Computed properties of Nb2W8Mo (C2/m)

The starting structure is a calculated one from the Alexandria database (agm006027138).

Structure relaxed by r2SCAN in our DFT code. Also run on that structure: the hybrid HSE06 (our DFT code). Relaxed separately: PBEsol (our DFT code) and the machine-learned potential PET-MAD-S 1.6.

Computing times, on virtual CPUs of a shared AMD EPYC server
Method | k-points | One run
r2SCAN (our DFT code) | 9×4×9 | 2.1 min on 1 CPU
r2SCAN (VASP) | 9×4×9 | not given
PBEsol (our DFT code) | 9×4×9 | 76 s on 1 CPU
TM (VASP) | 9×4×9 | not given
r2SCAN+SOC (our DFT code) | 9×4×9 | 93 s on 4 CPUs
HSE06 (our DFT code) | 9×4×9 | 67 s on 12 CPUs
PET-MAD-S 1.6 | n/a | under 1 s on 1 CPU
One run is the wall time to compute the 11-atom cell from scratch, at fixed geometry with those k-points, plus any analysis of its bands, orbitals and charges, which differs between methods.

HSE06 tends to make a metal's bands too wide and its moments too large, so a GGA is often nearer to measurement. The density of states is a broadened average over interpolated bands, and can be 20% or more from the value at the Fermi level itself.

Monoclinic, C2/m (No. 12), with a = 16.274 Å, b = 3.181 Å, c = 7.130 Å, β = 105.2°
Nb 4i (0.2735, 0, 0.362)
Mo 2a (0, 0, 0)
W 4i (0.0890, 0, 0.452), 4i (0.8193, 0, 0.090), 4i (0.6342, 0, 0.177), 4i (0.4555, 0, 0.274)

Property | r2SCAN | HSE06 | PBEsol | PET-MAD-S 1.6
Formation energy (eV/atom) | −0.043 | n/a | −0.047 | −0.020
Volume per atom (Å³) | 16.19 | n/a | 15.93 | 16.29
Bulk modulus (GPa) | n/a | n/a | 291 | 205
Density of states within 0.4 eV of E_F (states/eV per atom) | 0.39 | 0.32 | 0.43 | n/a
Shear modulus (GPa) | n/a | n/a | 134 | 104
Debye temperature from elasticity (K) | n/a | n/a | 376 | 331
Highest phonon at Γ (cm⁻¹) | n/a | n/a | 269 | 229

It has no band gap in r2SCAN. It has none in HSE06 either.

At 0 K, PBEsol finds no imaginary vibration at the zone centre.